Relaxed structures: C20H14N2O8

Hydrostatic pressure was applied to C20H14N2O8. The atoms and the lattice relaxed at each pressure.

C20H14N2O8 (P-1), relaxed in r2SCAN+D3(BJ) (our DFT code) (doubtful: two programs disagree under rVV10):
{"group": "P-1", "cell": {"a": 3.682, "b": 10.007, "c": 12.216, "alpha": 68.22, "beta": 82.67, "gamma": 83.78}, "sites": [["C", "2i", 0.0326, 0.7123, 0.2874], ["C", "2i", 0.0438, 0.1594, 0.3214], ["C", "2i", 0.0981, 0.478, 0.4586], ["C", "2i", 0.1129, 0.7904, 0.1695], ["C", "2i", 0.1146, 0.2304, 0.1893], ["C", "2i", 0.1702, 0.568, 0.3349], ["C", "2i", 0.2862, 0.0382, 0.3164], ["C", "2i", 0.3688, 0.1029, 0.1903], ["C", "2i", 0.3844, 0.509, 0.2583], ["C", "2i", 0.456, 0.5921, 0.1403], ["H", "2i", 0.0109, 0.9012, 0.128], ["H", "2i", 0.1387, 0.2354, 0.6596], ["H", "2i", 0.2137, 0.3677, 0.4819], ["H", "2i", 0.2742, 0.8878, 0.4759], ["H", "2i", 0.3766, 0.447, 0.9224], ["H", "2i", 0.3808, 0.7975, 0.0104], ["H", "2i", 0.4996, 0.6011, 0.7087], ["N", "2i", 0.3209, 0.7295, 0.0995], ["O", "2i", 0.009, 0.3417, 0.1132], ["O", "2i", 0.1464, 0.8044, 0.6008], ["O", "2i", 0.4058, 0.9157, 0.3918], ["O", "2i", 0.4319, 0.9311, 0.8869]]}

C20H14N2O8 (P-1), relaxed in rVV10 (our DFT code) (doubtful: two programs disagree under rVV10):
{"group": "P-1", "cell": {"a": 3.704, "b": 10.007, "c": 12.286, "alpha": 68.49, "beta": 82.81, "gamma": 83.68}, "sites": [["C", "2i", 0.0292, 0.7125, 0.2881], ["C", "2i", 0.0455, 0.1608, 0.3207], ["C", "2i", 0.098, 0.4777, 0.4586], ["C", "2i", 0.1079, 0.791, 0.1704], ["C", "2i", 0.1191, 0.2314, 0.1891], ["C", "2i", 0.17, 0.5678, 0.3353], ["C", "2i", 0.2861, 0.0384, 0.3161], ["C", "2i", 0.3706, 0.1025, 0.1905], ["C", "2i", 0.3868, 0.5088, 0.2587], ["C", "2i", 0.4576, 0.5919, 0.141], ["H", "2i", 0.0019, 0.902, 0.1293], ["H", "2i", 0.1444, 0.2352, 0.6589], ["H", "2i", 0.2121, 0.3666, 0.4816], ["H", "2i", 0.2728, 0.8867, 0.476], ["H", "2i", 0.3725, 0.4472, 0.9216], ["H", "2i", 0.3783, 0.7979, 0.0114], ["H", "2i", 0.4942, 0.6016, 0.708], ["N", "2i", 0.3186, 0.7299, 0.1003], ["O", "2i", 0.0165, 0.344, 0.1125], ["O", "2i", 0.147, 0.8019, 0.6017], ["O", "2i", 0.4044, 0.9142, 0.3917], ["O", "2i", 0.4301, 0.9327, 0.8867]]}

C20H14N2O8 (P-1), relaxed in optPBE-vdW (VASP):
{"group": "P-1", "cell": {"a": 3.743, "b": 10.173, "c": 12.321, "alpha": 68.18, "beta": 82.8, "gamma": 83.37}, "sites": [["C", "2i", 0.0303, 0.7118, 0.2879], ["C", "2i", 0.0459, 0.1598, 0.3209], ["C", "2i", 0.0965, 0.4784, 0.4584], ["C", "2i", 0.1096, 0.7898, 0.1703], ["C", "2i", 0.1183, 0.2306, 0.1895], ["C", "2i", 0.1677, 0.5684, 0.3351], ["C", "2i", 0.2834, 0.0387, 0.3159], ["C", "2i", 0.367, 0.1031, 0.1904], ["C", "2i", 0.3812, 0.5102, 0.2585], ["C", "2i", 0.4525, 0.5929, 0.141], ["H", "2i", 0.0079, 0.8999, 0.1291], ["H", "2i", 0.1401, 0.2364, 0.6592], ["H", "2i", 0.2097, 0.3686, 0.4809], ["H", "2i", 0.2709, 0.8875, 0.4755], ["H", "2i", 0.3784, 0.7971, 0.0119], ["H", "2i", 0.3805, 0.4456, 0.9216], ["H", "2i", 0.4969, 0.4008, 0.2914], ["N", "2i", 0.3173, 0.7297, 0.1004], ["O", "2i", 0.0158, 0.3428, 0.1131], ["O", "2i", 0.1443, 0.8037, 0.6013], ["O", "2i", 0.4004, 0.9152, 0.3913], ["O", "2i", 0.4357, 0.9315, 0.8869]]}

C20H14N2O8 (P-1), relaxed in r2SCAN+D4 (our DFT code):
{"group": "P-1", "cell": {"a": 3.691, "b": 10.042, "c": 12.242, "alpha": 68.0, "beta": 82.5, "gamma": 83.59}, "sites": [["C", "2i", 0.0334, 0.7122, 0.2873], ["C", "2i", 0.0431, 0.1589, 0.3213], ["C", "2i", 0.0974, 0.478, 0.4586], ["C", "2i", 0.114, 0.7903, 0.1693], ["C", "2i", 0.1142, 0.23, 0.1895], ["C", "2i", 0.1697, 0.568, 0.3348], ["C", "2i", 0.2858, 0.0383, 0.3164], ["C", "2i", 0.3688, 0.1032, 0.1905], ["C", "2i", 0.3829, 0.5091, 0.2583], ["C", "2i", 0.4549, 0.5921, 0.1404], ["H", "2i", 0.0132, 0.9011, 0.1279], ["H", "2i", 0.1369, 0.2354, 0.6598], ["H", "2i", 0.2118, 0.3677, 0.4819], ["H", "2i", 0.2747, 0.888, 0.476], ["H", "2i", 0.3782, 0.447, 0.9222], ["H", "2i", 0.3809, 0.7974, 0.0102], ["H", "2i", 0.4979, 0.3989, 0.2914], ["N", "2i", 0.321, 0.7295, 0.0994], ["O", "2i", 0.0082, 0.3413, 0.1134], ["O", "2i", 0.1481, 0.8053, 0.601], ["O", "2i", 0.4054, 0.9158, 0.3918], ["O", "2i", 0.4312, 0.9305, 0.8866]]}

C20H14N2O8 (P-1), relaxed in HSE06+D3(BJ) (our DFT code):
{"group": "P-1", "cell": {"a": 3.783, "b": 10.144, "c": 12.358, "alpha": 110.24, "beta": 98.56, "gamma": 98.21}, "sites": [["C", "2i", 0.2779, 0.2085, 0.1704], ["C", "2i", 0.3074, 0.7681, 0.1898], ["C", "2i", 0.3135, 0.2876, 0.2878], ["C", "2i", 0.3519, 0.5122, 0.7408], ["C", "2i", 0.362, 0.8412, 0.321], ["C", "2i", 0.3965, 0.5964, 0.8582], ["C", "2i", 0.4019, 0.0382, 0.6844], ["C", "2i", 0.4397, 0.1045, 0.8096], ["C", "2i", 0.4461, 0.4781, 0.5414], ["C", "2i", 0.4965, 0.5693, 0.6649], ["H", "2i", 0.1302, 0.098, 0.1295], ["H", "2i", 0.1892, 0.2365, 0.3404], ["H", "2i", 0.1992, 0.4025, 0.7078], ["H", "2i", 0.2529, 0.8875, 0.5259], ["H", "2i", 0.2864, 0.5584, 0.9205], ["H", "2i", 0.312, 0.3674, 0.5186], ["H", "2i", 0.3923, 0.1993, 0.0117], ["N", "2i", 0.4225, 0.2673, 0.101], ["O", "2i", 0.1321, 0.6557, 0.1148], ["O", "2i", 0.213, 0.9143, 0.6099], ["O", "2i", 0.2455, 0.8067, 0.3982], ["O", "2i", 0.3163, 0.0719, 0.8865]]}

C20H14N2O8 (P-1), at 2 GPa, relaxed in r2SCAN+D3(BJ) (our DFT code) (doubtful: two programs disagree under rVV10):
{"group": "P-1", "cell": {"a": 3.483, "b": 9.867, "c": 11.8, "alpha": 69.42, "beta": 86.56, "gamma": 84.91}, "sites": [["C", "2i", 0.04, 0.7141, 0.2874], ["C", "2i", 0.0566, 0.1624, 0.3231], ["C", "2i", 0.1049, 0.4775, 0.4593], ["C", "2i", 0.1134, 0.2315, 0.1885], ["C", "2i", 0.1149, 0.792, 0.168], ["C", "2i", 0.1762, 0.5678, 0.3347], ["C", "2i", 0.2963, 0.0376, 0.319], ["C", "2i", 0.3664, 0.1007, 0.1904], ["C", "2i", 0.3847, 0.5068, 0.257], ["C", "2i", 0.4507, 0.5897, 0.1376], ["H", "2i", 0.0124, 0.9041, 0.1256], ["H", "2i", 0.1265, 0.2323, 0.6585], ["H", "2i", 0.2281, 0.3667, 0.4842], ["H", "2i", 0.2783, 0.8836, 0.4795], ["H", "2i", 0.3781, 0.7976, 0.008], ["H", "2i", 0.3855, 0.4505, 0.926], ["H", "2i", 0.4986, 0.6048, 0.709], ["N", "2i", 0.3166, 0.729, 0.097], ["O", "2i", 0.001, 0.6566, 0.8902], ["O", "2i", 0.124, 0.7982, 0.5979], ["O", "2i", 0.4254, 0.9146, 0.3967], ["O", "2i", 0.4433, 0.9358, 0.888]]}

C20H14N2O8 (P-1), at 2 GPa, relaxed in rVV10 (our DFT code) (doubtful: two programs disagree under rVV10):
{"group": "P-1", "cell": {"a": 3.515, "b": 9.853, "c": 11.888, "alpha": 69.63, "beta": 86.46, "gamma": 84.95}, "sites": [["C", "2i", 0.0355, 0.7139, 0.2874], ["C", "2i", 0.0569, 0.1629, 0.322], ["C", "2i", 0.1047, 0.4773, 0.4593], ["C", "2i", 0.1089, 0.7919, 0.1682], ["C", "2i", 0.1168, 0.2316, 0.1881], ["C", "2i", 0.1753, 0.5673, 0.335], ["C", "2i", 0.2947, 0.0371, 0.3183], ["C", "2i", 0.3667, 0.0996, 0.1903], ["C", "2i", 0.3867, 0.506, 0.2576], ["C", "2i", 0.452, 0.5887, 0.1384], ["H", "2i", 0.0021, 0.9041, 0.126], ["H", "2i", 0.1341, 0.2323, 0.6586], ["H", "2i", 0.2268, 0.3656, 0.4841], ["H", "2i", 0.2758, 0.8826, 0.4794], ["H", "2i", 0.376, 0.7974, 0.0087], ["H", "2i", 0.3813, 0.4518, 0.9249], ["H", "2i", 0.4934, 0.6058, 0.708], ["N", "2i", 0.314, 0.7285, 0.0975], ["O", "2i", 0.0061, 0.3446, 0.1088], ["O", "2i", 0.1256, 0.7965, 0.5993], ["O", "2i", 0.422, 0.9126, 0.3962], ["O", "2i", 0.443, 0.9378, 0.8882]]}

C20H14N2O8 (P-1), at 2 GPa, relaxed in r2SCAN+D4 (our DFT code):
{"group": "P-1", "cell": {"a": 3.491, "b": 9.87, "c": 11.824, "alpha": 69.26, "beta": 86.4, "gamma": 84.92}, "sites": [["C", "2i", 0.04, 0.714, 0.2871], ["C", "2i", 0.0566, 0.162, 0.3229], ["C", "2i", 0.1046, 0.4775, 0.4594], ["C", "2i", 0.114, 0.2311, 0.1887], ["C", "2i", 0.1151, 0.7919, 0.1677], ["C", "2i", 0.1757, 0.5677, 0.3347], ["C", "2i", 0.2962, 0.0374, 0.3191], ["C", "2i", 0.3668, 0.1007, 0.1908], ["C", "2i", 0.3839, 0.5066, 0.2573], ["C", "2i", 0.4501, 0.5895, 0.1378], ["H", "2i", 0.0132, 0.904, 0.1252], ["H", "2i", 0.1263, 0.2322, 0.659], ["H", "2i", 0.2274, 0.3666, 0.4844], ["H", "2i", 0.2781, 0.8836, 0.4797], ["H", "2i", 0.3779, 0.7974, 0.0079], ["H", "2i", 0.3864, 0.4508, 0.9256], ["H", "2i", 0.4998, 0.605, 0.7086], ["N", "2i", 0.3166, 0.7288, 0.097], ["O", "2i", 0.0001, 0.6569, 0.89], ["O", "2i", 0.1245, 0.7987, 0.5983], ["O", "2i", 0.4248, 0.9144, 0.3968], ["O", "2i", 0.4421, 0.9356, 0.8875]]}

C20H14N2O8 (P-1), at 2 GPa, relaxed in HSE06+D3(BJ) (our DFT code):
{"group": "P-1", "cell": {"a": 3.533, "b": 9.926, "c": 11.87, "alpha": 68.77, "beta": 85.76, "gamma": 83.8}, "sites": [["C", "2i", 0.0358, 0.7144, 0.2876], ["C", "2i", 0.0546, 0.1623, 0.3224], ["C", "2i", 0.1033, 0.4776, 0.4595], ["C", "2i", 0.1122, 0.793, 0.1688], ["C", "2i", 0.1151, 0.2329, 0.1884], ["C", "2i", 0.1753, 0.5686, 0.3349], ["C", "2i", 0.2932, 0.0377, 0.3181], ["C", "2i", 0.3672, 0.102, 0.1905], ["C", "2i", 0.388, 0.5088, 0.258], ["C", "2i", 0.4551, 0.5927, 0.1391], ["H", "2i", 0.0067, 0.9053, 0.1269], ["H", "2i", 0.1345, 0.2327, 0.6586], ["H", "2i", 0.2245, 0.3663, 0.4842], ["H", "2i", 0.2767, 0.8834, 0.4778], ["H", "2i", 0.3777, 0.4471, 0.924], ["H", "2i", 0.3787, 0.8002, 0.0094], ["H", "2i", 0.4928, 0.6027, 0.7079], ["N", "2i", 0.3181, 0.7314, 0.0985], ["O", "2i", 0.0041, 0.3453, 0.1105], ["O", "2i", 0.1276, 0.7994, 0.5994], ["O", "2i", 0.4174, 0.9135, 0.3953], ["O", "2i", 0.4412, 0.9335, 0.8874]]}

C20H14N2O8 (P-1), at 2 GPa, relaxed in LDA (CP2K):
{"group": "P-1", "cell": {"a": 3.389, "b": 9.714, "c": 11.658, "alpha": 70.73, "beta": 85.49, "gamma": 85.22}, "sites": [["C", "2i", 0.034, 0.715, 0.2911], ["C", "2i", 0.0478, 0.1652, 0.3247], ["C", "2i", 0.106, 0.7944, 0.1716], ["C", "2i", 0.1124, 0.4786, 0.4581], ["C", "2i", 0.1135, 0.2331, 0.1917], ["C", "2i", 0.1826, 0.5698, 0.3342], ["C", "2i", 0.2938, 0.0394, 0.3209], ["C", "2i", 0.3707, 0.1028, 0.1916], ["C", "2i", 0.4011, 0.5114, 0.2528], ["C", "2i", 0.4649, 0.5956, 0.1335], ["H", "2i", 0.0134, 0.093, 0.8675], ["H", "2i", 0.1456, 0.2324, 0.6513], ["H", "2i", 0.2463, 0.3673, 0.481], ["H", "2i", 0.2619, 0.8751, 0.4903], ["H", "2i", 0.359, 0.4431, 0.9337], ["H", "2i", 0.3786, 0.8069, 0.0049], ["H", "2i", 0.4713, 0.6008, 0.7156], ["N", "2i", 0.3185, 0.7341, 0.0966], ["O", "2i", 0.0008, 0.6547, 0.8866], ["O", "2i", 0.15, 0.7922, 0.5955], ["O", "2i", 0.4204, 0.9183, 0.3973], ["O", "2i", 0.4297, 0.9343, 0.889]]}

C20H14N2O8 (P-1), at 4 GPa, relaxed in r2SCAN+D3(BJ) (our DFT code) (doubtful: two programs disagree under rVV10):
{"group": "P-1", "cell": {"a": 3.377, "b": 9.773, "c": 11.504, "alpha": 70.92, "beta": 88.14, "gamma": 85.26}, "sites": [["C", "2i", 0.0452, 0.7151, 0.2904], ["C", "2i", 0.0592, 0.1654, 0.3254], ["C", "2i", 0.1102, 0.2331, 0.1893], ["C", "2i", 0.1127, 0.4779, 0.4593], ["C", "2i", 0.1146, 0.7935, 0.1703], ["C", "2i", 0.1838, 0.5685, 0.3348], ["C", "2i", 0.3005, 0.0394, 0.3201], ["C", "2i", 0.3635, 0.101, 0.1898], ["C", "2i", 0.3918, 0.5079, 0.2542], ["C", "2i", 0.453, 0.5913, 0.1343], ["H", "2i", 0.0071, 0.9054, 0.1291], ["H", "2i", 0.1203, 0.2317, 0.6527], ["H", "2i", 0.2454, 0.3678, 0.4837], ["H", "2i", 0.2816, 0.8826, 0.4802], ["H", "2i", 0.3769, 0.7998, 0.0077], ["H", "2i", 0.3835, 0.4481, 0.9318], ["H", "2i", 0.4886, 0.6038, 0.7134], ["N", "2i", 0.3152, 0.7306, 0.0964], ["O", "2i", 0.008, 0.655, 0.8898], ["O", "2i", 0.1198, 0.7938, 0.5937], ["O", "2i", 0.4388, 0.9174, 0.3979], ["O", "2i", 0.4506, 0.9372, 0.8907]]}

C20H14N2O8 (P-1), at 4 GPa, relaxed in rVV10 (our DFT code) (doubtful: two programs disagree under rVV10):
{"group": "P-1", "cell": {"a": 3.406, "b": 9.795, "c": 11.563, "alpha": 71.13, "beta": 88.36, "gamma": 85.13}, "sites": [["C", "2i", 0.0418, 0.7151, 0.2906], ["C", "2i", 0.0601, 0.1659, 0.3244], ["C", "2i", 0.1104, 0.7936, 0.1707], ["C", "2i", 0.1119, 0.4777, 0.4592], ["C", "2i", 0.1132, 0.2333, 0.1888], ["C", "2i", 0.1825, 0.5682, 0.335], ["C", "2i", 0.299, 0.039, 0.3194], ["C", "2i", 0.3633, 0.1002, 0.1896], ["C", "2i", 0.3922, 0.5073, 0.2545], ["C", "2i", 0.4535, 0.5906, 0.1348], ["H", "2i", 0, 0.0943, 0.8704], ["H", "2i", 0.1261, 0.2317, 0.6528], ["H", "2i", 0.2421, 0.3667, 0.4833], ["H", "2i", 0.2794, 0.8818, 0.48], ["H", "2i", 0.3761, 0.8, 0.0084], ["H", "2i", 0.3807, 0.4489, 0.931], ["H", "2i", 0.4862, 0.6045, 0.7127], ["N", "2i", 0.3135, 0.7306, 0.0968], ["O", "2i", 0.0019, 0.6538, 0.8909], ["O", "2i", 0.1204, 0.7924, 0.5948], ["O", "2i", 0.4358, 0.9155, 0.3975], ["O", "2i", 0.4518, 0.9389, 0.8911]]}

C20H14N2O8 (P-1), at 4 GPa, relaxed in r2SCAN+D4 (our DFT code):
{"group": "P-1", "cell": {"a": 3.382, "b": 9.774, "c": 11.516, "alpha": 70.85, "beta": 88.03, "gamma": 85.28}, "sites": [["C", "2i", 0.045, 0.715, 0.2903], ["C", "2i", 0.0591, 0.1651, 0.3253], ["C", "2i", 0.1104, 0.2327, 0.1896], ["C", "2i", 0.1124, 0.4779, 0.4593], ["C", "2i", 0.1147, 0.7934, 0.1702], ["C", "2i", 0.1835, 0.5685, 0.3347], ["C", "2i", 0.3003, 0.0394, 0.3201], ["C", "2i", 0.3637, 0.101, 0.1901], ["C", "2i", 0.3913, 0.5078, 0.2543], ["C", "2i", 0.4527, 0.5912, 0.1344], ["H", "2i", 0.0076, 0.9053, 0.129], ["H", "2i", 0.1205, 0.2318, 0.653], ["H", "2i", 0.2449, 0.3678, 0.4837], ["H", "2i", 0.2813, 0.8827, 0.4803], ["H", "2i", 0.3769, 0.7997, 0.0076], ["H", "2i", 0.3838, 0.4482, 0.9316], ["H", "2i", 0.4893, 0.6038, 0.7132], ["N", "2i", 0.3153, 0.7305, 0.0964], ["O", "2i", 0.008, 0.6555, 0.8895], ["O", "2i", 0.1204, 0.7941, 0.5939], ["O", "2i", 0.4382, 0.9174, 0.3979], ["O", "2i", 0.4499, 0.937, 0.8903]]}

C20H14N2O8 (P-1), at 4 GPa, relaxed in HSE06+D3(BJ) (our DFT code):
{"group": "P-1", "cell": {"a": 3.413, "b": 9.799, "c": 11.564, "alpha": 70.28, "beta": 87.64, "gamma": 84.5}, "sites": [["C", "2i", 0.0411, 0.7155, 0.2901], ["C", "2i", 0.0586, 0.1653, 0.3246], ["C", "2i", 0.1105, 0.4777, 0.4596], ["C", "2i", 0.1117, 0.2343, 0.189], ["C", "2i", 0.1126, 0.7945, 0.1705], ["C", "2i", 0.1821, 0.5691, 0.3349], ["C", "2i", 0.2983, 0.0392, 0.3194], ["C", "2i", 0.3642, 0.1018, 0.1899], ["C", "2i", 0.393, 0.5091, 0.2554], ["C", "2i", 0.4557, 0.5935, 0.1359], ["H", "2i", 0.0038, 0.9069, 0.1295], ["H", "2i", 0.1276, 0.2318, 0.6538], ["H", "2i", 0.2405, 0.3669, 0.484], ["H", "2i", 0.28, 0.8823, 0.4788], ["H", "2i", 0.3777, 0.8021, 0.0088], ["H", "2i", 0.378, 0.4458, 0.9295], ["H", "2i", 0.4856, 0.6027, 0.7117], ["N", "2i", 0.3163, 0.7326, 0.0976], ["O", "2i", 0.0041, 0.6535, 0.8897], ["O", "2i", 0.1207, 0.7948, 0.5954], ["O", "2i", 0.4313, 0.9158, 0.3969], ["O", "2i", 0.4494, 0.9356, 0.8898]]}

C20H14N2O8 (P-1), at 4 GPa, relaxed in LDA (CP2K):
{"group": "P-1", "cell": {"a": 3.292, "b": 9.727, "c": 11.197, "alpha": 73.15, "beta": 87.92, "gamma": 84.84}, "sites": [["C", "2i", 0.0414, 0.7159, 0.2969], ["C", "2i", 0.048, 0.1683, 0.3282], ["C", "2i", 0.1054, 0.2343, 0.193], ["C", "2i", 0.1087, 0.7964, 0.1772], ["C", "2i", 0.1204, 0.4796, 0.4574], ["C", "2i", 0.1908, 0.5715, 0.3344], ["C", "2i", 0.2965, 0.0421, 0.3219], ["C", "2i", 0.3638, 0.1035, 0.19], ["C", "2i", 0.4081, 0.5148, 0.248], ["C", "2i", 0.4684, 0.6, 0.1288], ["H", "2i", 0.0153, 0.0918, 0.8594], ["H", "2i", 0.1368, 0.2327, 0.6414], ["H", "2i", 0.2619, 0.3696, 0.4776], ["H", "2i", 0.2627, 0.8736, 0.4899], ["H", "2i", 0.3558, 0.4367, 0.9424], ["H", "2i", 0.3821, 0.811, 0.0068], ["H", "2i", 0.4631, 0.5968, 0.7245], ["N", "2i", 0.3198, 0.7377, 0.0973], ["O", "2i", 0.0156, 0.6543, 0.8853], ["O", "2i", 0.1483, 0.7881, 0.5887], ["O", "2i", 0.4338, 0.923, 0.3979], ["O", "2i", 0.4432, 0.9358, 0.8937]]}

C20H14N2O8 (P-1), at 8 GPa, relaxed in optPBE-vdW (VASP):
{"group": "P-1", "cell": {"a": 3.274, "b": 9.67, "c": 11.439, "alpha": 71.26, "beta": 89.69, "gamma": 86.32}, "sites": [["C", "2i", 0.0424, 0.7154, 0.2894], ["C", "2i", 0.0663, 0.1661, 0.3252], ["C", "2i", 0.1047, 0.7931, 0.168], ["C", "2i", 0.114, 0.2332, 0.1887], ["C", "2i", 0.1176, 0.4772, 0.4602], ["C", "2i", 0.1865, 0.5676, 0.3349], ["C", "2i", 0.3016, 0.0368, 0.3207], ["C", "2i", 0.359, 0.0979, 0.1894], ["C", "2i", 0.3951, 0.5052, 0.2547], ["C", "2i", 0.4503, 0.5879, 0.1334], ["H", "2i", 0.0105, 0.0948, 0.8751], ["H", "2i", 0.1256, 0.2307, 0.6539], ["H", "2i", 0.2539, 0.3659, 0.4864], ["H", "2i", 0.2777, 0.8772, 0.4833], ["H", "2i", 0.3699, 0.7981, 0.0059], ["H", "2i", 0.3854, 0.4522, 0.9326], ["H", "2i", 0.4799, 0.6071, 0.711], ["N", "2i", 0.3065, 0.7284, 0.0945], ["O", "2i", 0.0019, 0.6524, 0.8923], ["O", "2i", 0.1092, 0.7897, 0.5935], ["O", "2i", 0.4439, 0.9132, 0.4004], ["O", "2i", 0.4624, 0.9417, 0.8928]]}

C20H14N2O8 (P-1), at 8 GPa, relaxed in r2SCAN+D4 (our DFT code):
{"group": "P-1", "cell": {"a": 3.242, "b": 9.542, "c": 11.371, "alpha": 71.06, "beta": 89.44, "gamma": 86.64}, "sites": [["C", "2i", 0.0465, 0.7156, 0.2885], ["C", "2i", 0.0684, 0.1651, 0.3255], ["C", "2i", 0.1099, 0.7929, 0.1666], ["C", "2i", 0.1149, 0.2322, 0.1887], ["C", "2i", 0.1181, 0.4766, 0.4606], ["C", "2i", 0.1893, 0.5669, 0.3348], ["C", "2i", 0.3068, 0.0358, 0.3214], ["C", "2i", 0.3636, 0.0969, 0.1898], ["C", "2i", 0.3968, 0.5033, 0.2551], ["C", "2i", 0.4524, 0.586, 0.1334], ["H", "2i", 0.0043, 0.0943, 0.8772], ["H", "2i", 0.1208, 0.2298, 0.655], ["H", "2i", 0.2539, 0.3646, 0.4878], ["H", "2i", 0.2815, 0.8776, 0.484], ["H", "2i", 0.3726, 0.7972, 0.0044], ["H", "2i", 0.3839, 0.4549, 0.9325], ["H", "2i", 0.4792, 0.6097, 0.71], ["N", "2i", 0.3105, 0.7272, 0.0936], ["O", "2i", 0.0031, 0.6542, 0.8923], ["O", "2i", 0.1057, 0.7911, 0.5934], ["O", "2i", 0.4503, 0.9132, 0.4015], ["O", "2i", 0.4553, 0.9419, 0.8918]]}
